Relaxed structures: LaTiO3

Films of LaTiO3 were cut with (001) or (100) faces. Each has the bulk's composition, and bare surfaces. Indices refer to the conventional cell of the ordered crystal (C2/m). The in-plane lattice was held at the bulk's, and all atoms relaxed.

LaTiO3 (C2/m), relaxed in r2SCAN:
{"group": "C2/m", "cell": {"a": 13.191, "b": 3.883, "c": 5.897, "beta": 92.76}, "sites": [["La", "4i", 0.1323, 0.5, 0.8711], ["O", "4i", 0.0544, 0.5, 0.2507], ["O", "4i", 0.0885, 0, 0.6268], ["O", "4i", 0.1817, 0, 0.1213], ["Ti", "4i", 0.0678, 0, 0.3042]]}

LaTiO3 (C2/m), relaxed in PBEsol:
{"group": "C2/m", "cell": {"a": 13.095, "b": 3.861, "c": 5.849, "beta": 92.69}, "sites": [["La", "4i", 0.1329, 0.5, 0.8725], ["O", "4i", 0.054, 0.5, 0.2487], ["O", "4i", 0.0893, 0, 0.6274], ["O", "4i", 0.1815, 0, 0.1184], ["Ti", "4i", 0.0667, 0, 0.3044]]}

The (001) surface of LaTiO3 (C2/m), 11.7 Å film, relaxed in r2SCAN:
20
Lattice="3.8832 0 0 -1.9416 6.5955 0 0 0 23.3041" pbc="T T F"
La 0 4.824 6.802
O 0 2.611 6.974
O 1.942 0.551 7.335
Ti 0 0.94 7.573
O 1.942 5.273 7.962
O 0 0.974 9.472
Ti 1.942 5.494 9.886
O 0 5.658 10.181
La 1.942 1.522 10.843
O 1.942 3.961 10.98
O 0 2.083 12.324
La 0 4.522 12.461
O 1.942 0.386 13.123
Ti 0 0.55 13.418
O 1.942 5.07 13.832
O 0 0.771 15.342
Ti 1.942 5.104 15.731
O 0 5.493 15.969
O 1.942 3.434 16.33
La 1.942 1.22 16.502

The (001) surface of LaTiO3 (C2/m), 11.7 Å film, relaxed in PBEsol:
20
Lattice="3.8611 0 0 -1.9305 6.5476 0 0 0 23.3041" pbc="T T F"
O 0 2.544 6.921
La 0 4.746 6.864
O 1.931 0.514 7.35
Ti 0 0.897 7.587
O 1.931 5.206 7.997
O 0 0.973 9.48
Ti 1.931 5.465 9.91
O 0 5.621 10.203
La 1.931 1.515 10.851
O 1.931 3.933 11.007
O 0 2.067 12.297
La 0 4.486 12.453
O 1.931 0.379 13.101
Ti 0 0.535 13.394
O 1.931 5.027 13.824
O 0 0.795 15.307
Ti 1.931 5.103 15.717
O 0 5.486 15.954
La 1.931 1.254 16.44
O 1.931 3.456 16.383

The (100) surface of LaTiO3 (C2/m), 13.1 Å film, relaxed in r2SCAN:
20
Lattice="3.8832 0 0 0 5.8964 0 0 0 24.2884" pbc="T T F"
O 1.942 0.829 6.549
La 0 5.429 7.163
O 1.942 3.963 7.683
Ti 1.942 2.044 7.939
O 0 1.774 8.153
O 0 4.807 9.526
Ti 1.942 4.471 9.721
O 1.942 2.61 10.052
La 0 1.18 10.607
O 1.942 5.612 11.234
O 0 1.21 13.054
La 1.942 5.642 13.681
O 0 4.212 14.236
Ti 0 2.351 14.567
O 1.942 2.015 14.762
O 1.942 5.048 16.135
Ti 0 4.778 16.349
O 0 2.859 16.606
La 1.942 1.393 17.125
O 0 0.096 17.739

The (100) surface of LaTiO3 (C2/m), 13.1 Å film, relaxed in PBEsol:
20
Lattice="3.8611 0 0 0 5.849 0 0 0 24.2884" pbc="T T F"
O 1.931 0.807 6.595
La 0 5.385 7.195
O 1.931 3.931 7.699
Ti 1.931 2.029 7.981
O 0 1.747 8.185
O 0 4.772 9.542
Ti 1.931 4.428 9.726
O 1.931 2.573 10.063
La 0 1.156 10.625
O 1.931 5.579 11.24
O 0 1.188 13.048
La 1.931 5.611 13.663
O 0 4.194 14.226
Ti 0 2.339 14.563
O 1.931 1.996 14.746
O 1.931 5.02 16.103
Ti 0 4.738 16.307
O 0 2.836 16.589
La 1.931 1.382 17.093
O 0 0.111 17.693
